Relaxed structures: MnRh3Ga2

In MnRh3Ga2, a fraction x of the Rh atoms was replaced by Ru. Every composition used one cell of 12 atoms with 6 of these sites, and the atoms and the lattice relaxed.

MnRh3Ga2 (P2/m), spin-polarized, relaxed in r2SCAN:
{"group": "P2/m", "cell": {"a": 4.259, "b": 3.024, "c": 6.711, "beta": 108.47}, "sites": [["Ga", "2m", 0.3378, 0, 0.6758], ["Mn", "1a", 0, 0, 0], ["Rh", "1e", 0.5, 0.5, 0], ["Rh", "2n", 0.1716, 0.5, 0.3428]]}

MnRh3Ga2 (P2/m), spin-polarized, relaxed in PBEsol:
{"group": "P2/m", "cell": {"a": 4.221, "b": 3.011, "c": 6.666, "beta": 108.44}, "sites": [["Ga", "2m", 0.3375, 0, 0.6753], ["Mn", "1a", 0, 0, 0], ["Rh", "1e", 0.5, 0.5, 0], ["Rh", "2n", 0.1701, 0.5, 0.3398]]}

MnRh3Ga2 (P2/m), spin-polarized, relaxed in HSE06:
{"group": "P2/m", "cell": {"a": 4.272, "b": 3.025, "c": 6.721, "beta": 108.52}, "sites": [["Ga", "2m", 0.3378, 0, 0.676], ["Mn", "1a", 0, 0, 0], ["Rh", "1e", 0.5, 0.5, 0], ["Rh", "2n", 0.1727, 0.5, 0.3451]]}

MnRuRh2Ga2 (Cm), spin-polarized, relaxed in PBEsol:
{"group": "Cm", "cell": {"a": 8.411, "b": 5.997, "c": 6.642, "beta": 108.15}, "sites": [["Ga", "4b", 0.0825, 0.2484, 0.326], ["Ga", "4b", 0.4181, 0.2504, 0.6746], ["Mn", "4b", 0.2487, 0.2482, 0.997], ["Rh", "2a", 0.1643, 0.5, 0.6635], ["Rh", "2a", 0.3339, 0.5, 0.3361], ["Rh", "2a", 0.3361, 0, 0.3358], ["Rh", "2a", 0.4987, 0.5, 0.0008], ["Ru", "2a", 0.0015, 0.5, 0.002], ["Ru", "2a", 0.167, 0, 0.6668]]}

MnRuRh2Ga2 (Cm), spin-polarized, relaxed in HSE06:
{"group": "Cm", "cell": {"a": 8.52, "b": 6.036, "c": 6.715, "beta": 108.37}, "sites": [["Ga", "4b", 0.0815, 0.2483, 0.3253], ["Ga", "4b", 0.4193, 0.2496, 0.6768], ["Mn", "4b", 0.2492, 0.2482, 0.9982], ["Rh", "2a", 0.1637, 0.5, 0.6556], ["Rh", "2a", 0.3338, 0.5, 0.3433], ["Rh", "2a", 0.3381, 0, 0.343], ["Rh", "2a", 0.4994, 0.5, 0.0016], ["Ru", "2a", 0.001, 0.5, 0.0019], ["Ru", "2a", 0.1641, 0, 0.654]]}

MnRu2RhGa2 (C2/m), spin-polarized, not the ground state, relaxed in PBEsol:
{"group": "C2/m", "cell": {"a": 8.403, "b": 5.982, "c": 6.63, "beta": 108.47}, "sites": [["Ga", "8j", 0.0815, 0.2499, 0.3259], ["Mn", "4e", 0.25, 0.25, 0], ["Rh", "4i", 0.167, 0.5, 0.668], ["Ru", "2a", 0, 0, 0], ["Ru", "2b", 0, 0.5, 0], ["Ru", "4i", 0.1672, 0, 0.6693]]}

MnRu2RhGa2 (C2/m), spin-polarized, not the ground state, relaxed in HSE06:
{"group": "C2/m", "cell": {"a": 8.527, "b": 6.007, "c": 6.715, "beta": 108.65}, "sites": [["Ga", "8j", 0.0814, 0.2492, 0.3245], ["Mn", "4e", 0.25, 0.25, 0], ["Rh", "4i", 0.1636, 0.5, 0.6571], ["Ru", "2a", 0, 0, 0], ["Ru", "2b", 0, 0.5, 0], ["Ru", "4i", 0.1653, 0, 0.6611]]}

MnRu3Ga2 (P2/m), spin-polarized, relaxed in r2SCAN:
{"group": "P2/m", "cell": {"a": 4.226, "b": 3.016, "c": 6.662, "beta": 108.49}, "sites": [["Ga", "2m", 0.3375, 0, 0.6753], ["Mn", "1a", 0, 0, 0], ["Ru", "1e", 0.5, 0.5, 0], ["Ru", "2n", 0.1673, 0.5, 0.3343]]}

MnRu3Ga2 (P2/m), spin-polarized, relaxed in PBEsol:
{"group": "P2/m", "cell": {"a": 4.198, "b": 2.992, "c": 6.615, "beta": 108.5}, "sites": [["Ga", "2m", 0.3367, 0, 0.674], ["Mn", "1a", 0, 0, 0], ["Ru", "1e", 0.5, 0.5, 0], ["Ru", "2n", 0.1658, 0.5, 0.3311]]}
